Relaxed structures: TaPtS4

In TaPtS4, every S atom was replaced by Se or Te. Each began in the structure of TaPtS4, and the atoms and the lattice relaxed within its symmetry.

TaPtSe4 (P2/m), held on the lattice of TaPtS4, relaxed in r2SCAN+D3(BJ) (VASP):
{"group": "P2/m", "cell": {"a": 5.663, "b": 3.508, "c": 5.999, "beta": 90.27}, "sites": [["Pt", "1a", 0, 0, 0], ["Se", "2m", 0.2795, 0, 0.6691], ["Se", "2n", 0.2648, 0.5, 0.1629], ["Ta", "1f", 0, 0.5, 0.5]]}

TaPtSe4 (P2/m), held on the lattice of TaPtS4, relaxed in optB88-vdW (CP2K):
{"group": "P2/m", "cell": {"a": 5.695, "b": 3.536, "c": 6.037, "beta": 90.28}, "sites": [["Pt", "1a", 0, 0, 0], ["Se", "2m", 0.2827, 0, 0.6661], ["Se", "2n", 0.2689, 0.5, 0.1645], ["Ta", "1f", 0, 0.5, 0.5]]}
